Relaxed structures: Bi

One point defect at a time was put into pure Bi: Bi vacancy; Bi interstitial. The perfect cell has 32 atoms. Its lattice was held, and the atoms relaxed.

Bi (P63/mmc), relaxed in r2SCAN (VASP):
{"group": "P6_3/mmc", "cell": {"a": 5.406, "c": 7.114}, "sites": [["Bi", "4f", "1/3", "2/3", 0.0364]]}

Bi (P63/mmc), relaxed in PBEsol (VASP):
{"group": "P6_3/mmc", "cell": {"a": 5.37, "c": 6.918}, "sites": [["Bi", "4f", "1/3", "2/3", 0.5298]]}

A neutral Bi vacancy in Bi (P63/mmc), 32-atom cell, relaxed in r2SCAN (VASP):
{"group": "P3m1", "cell": {"a": 10.811, "c": 14.229}, "sites": [["Bi", "1a", 0, 0, 0.1948], ["Bi", "1a", 0, 0, 0.524], ["Bi", "1a", 0, 0, 0.7373], ["Bi", "1c", "2/3", "1/3", 0.264], ["Bi", "1c", "2/3", "1/3", 0.4792], ["Bi", "1c", "2/3", "1/3", 0.7713], ["Bi", "1c", "2/3", "1/3", 0.9815], ["Bi", "3d", 0.0016, 0.5008, 0.7337], ["Bi", "3d", 0.0016, 0.5008, 0.5189], ["Bi", "3d", 0.0039, 0.5019, 0.2338], ["Bi", "3d", 0.0106, 0.5053, 0.0177], ["Bi", "3d", 0.1592, 0.3183, 0.264], ["Bi", "3d", 0.1653, 0.3307, 0.4787], ["Bi", "3d", 0.166, 0.3321, 0.9883], ["Bi", "3d", 0.1676, 0.3353, 0.7758]]}

A neutral Bi vacancy in Bi (P63/mmc), 32-atom cell, relaxed in PBEsol (VASP):
{"group": "P3m1", "cell": {"a": 10.74, "c": 13.836}, "sites": [["Bi", "1a", 0, 0, 0.1687], ["Bi", "1a", 0, 0, 0.5198], ["Bi", "1a", 0, 0, 0.738], ["Bi", "1c", "2/3", "1/3", 0.2657], ["Bi", "1c", "2/3", "1/3", 0.4859], ["Bi", "1c", "2/3", "1/3", 0.7689], ["Bi", "1c", "2/3", "1/3", 0.986], ["Bi", "3d", 0.0021, 0.501, 0.7387], ["Bi", "3d", 0.0022, 0.5011, 0.517], ["Bi", "3d", 0.0048, 0.5024, 0.2379], ["Bi", "3d", 0.0102, 0.5051, 0.0152], ["Bi", "3d", 0.1584, 0.3168, 0.2583], ["Bi", "3d", 0.1628, 0.3256, 0.9953], ["Bi", "3d", 0.1653, 0.3305, 0.4796], ["Bi", "3d", 0.1665, 0.3329, 0.7754]]}

A neutral Bi interstitial in Bi (P63/mmc), 32-atom cell, relaxed in r2SCAN (VASP):
33
Lattice="10.8113 0 0 -5.4057 9.3629 0 0 0 14.229" pbc="T T T"
Bi -0.14 3.133 0.212
Bi 5.794 2.989 0.263
Bi -2.815 8.042 0.281
Bi 2.615 7.36 0.36
Bi 2.879 4.579 1.795
Bi 0.339 3.399 3.225
Bi 5.72 2.865 3.319
Bi -2.963 7.781 3.309
Bi 2.609 7.912 3.372
Bi 2.877 1.431 3.825
Bi 5.169 6.007 3.804
Bi 8.441 1.564 3.886
Bi -0.177 6.489 3.859
Bi 2.728 1.538 6.868
Bi 8.21 1.486 6.906
Bi 5.265 6.122 6.862
Bi -0.184 6.289 6.897
Bi 5.475 3.027 7.387
Bi 0.029 3.158 7.366
Bi 2.603 7.716 7.411
Bi -2.886 7.819 7.385
Bi 5.528 3.115 10.426
Bi 0.028 3.247 10.407
Bi -2.807 7.957 10.432
Bi 2.681 7.758 10.452
Bi 8.225 1.508 10.908
Bi 5.438 6.238 10.948
Bi -0.137 6.373 10.922
Bi 2.745 1.747 10.955
Bi 8.27 1.266 13.928
Bi 2.8 1.89 14.014
Bi 5.599 6.166 13.991
Bi -0.316 6.259 13.959

A neutral Bi interstitial in Bi (P63/mmc), 32-atom cell, relaxed in PBEsol (VASP):
33
Lattice="10.7397 0 0 -5.3698 9.3008 0 0 0 13.8358" pbc="T T T"
Bi 5.676 2.978 0.219
Bi -0.083 3.129 0.2
Bi -2.785 7.931 0.225
Bi 2.632 7.452 0.257
Bi 2.809 4.584 1.745
Bi 0.232 3.286 3.232
Bi 5.627 2.903 3.271
Bi -2.886 7.745 3.263
Bi 2.616 7.81 3.287
Bi 5.21 6.019 3.641
Bi 2.827 1.48 3.66
Bi 8.335 1.54 3.722
Bi -0.145 6.378 3.689
Bi 2.709 1.565 6.73
Bi 5.295 6.132 6.722
Bi -0.13 6.238 6.745
Bi 8.13 1.492 6.755
Bi 5.431 3.044 7.138
Bi 0.019 3.132 7.127
Bi 2.619 7.687 7.143
Bi -2.807 7.78 7.125
Bi 5.448 3.08 10.187
Bi 0.024 3.185 10.179
Bi 2.66 7.721 10.195
Bi -2.772 7.841 10.196
Bi 8.141 1.515 10.571
Bi 2.71 1.648 10.605
Bi 5.365 6.178 10.591
Bi -0.101 6.29 10.577
Bi 8.208 1.311 13.604
Bi -0.236 6.235 13.634
Bi 2.769 1.784 13.686
Bi 5.499 6.115 13.661
